Orthorhombic Mo2Pd3Au3 from first principles

Mo2Pd3Au3 was modelled from MoPt3 (I4/mmm) by replacing Pt by Au, then making a 1 + 1 superlattice of Au and Pd (100) planes ({110} on the underlying tetragonal axes).

Structure relaxed by PBEsol in the program VASP. Relaxed separately: the machine-learned potential PET-OMat-S and r2SCAN (GPAW).

Computing times, on virtual CPUs of a shared AMD EPYC server
Method | k-points | One run
PBEsol (VASP) | 9×9×5 | not given
r2SCAN-L (VASP) | 9×9×5 | not given
r2SCAN (GPAW) | 9×9×5 | 7.8 min on 8 CPUs
PET-OMat-S | n/a | under 1 s on 1 CPU
PBEsol+DMFT (w2dynamics) | 10×10×4 | not given
One run is the wall time to compute the 8-atom cell from scratch, at fixed geometry with those k-points, plus any analysis of its bands, orbitals and charges, which differs between methods. DMFT's k-points and times are for primitive cells, which can have fewer atoms, and one run covers its bands and all the iterations of its loop.

The density of states is a broadened average over interpolated bands, and can be 20% or more from the value at the Fermi level itself.

The crystal is orthorhombic (Pmmm). Its primitive cell in extended XYZ format, in Å:
8
Lattice="-3.9595 0 0 0 0 -3.888 0 -8.0106 0" pbc="T T T"
Mo 0 0 0
Mo -1.98 -4.005 -1.944
Pd 0 -4.005 0
Pd -1.98 -5.969 0
Pd -1.98 -2.042 0
Au -1.98 0 -1.944
Au 0 -2.04 -1.944
Au 0 -5.97 -1.944

Property | PBEsol | PET-OMat-S | r2SCAN
Volume per atom (Å³) | 15.41 | 16.10 | 15.94
Bulk modulus (GPa) | n/a | 184 | n/a
Density of states within 0.4 eV of E_F (states/eV per atom) | 1.08 | n/a | 1.09

It has no band gap in PBEsol, and the states at the Fermi level are mainly Mo d and Pd d. Dynamical mean-field theory (PBEsol+DMFT in w2dynamics; U = 3.2 eV and J = 0.53 eV on Mo d; U = 5.1 eV and J = 0.7 eV on Pd d) describes the paramagnet at 600 K. Such results depend on U and J. The paramagnet is a metal whose quasiparticles are damped, so its mass enhancement is rough. It has a mass enhancement of 1.5 and unscreened d moments of up to 0.9 μB.

At 0 K, PET-OMat-S finds no imaginary vibration in a supercell of 32 atoms.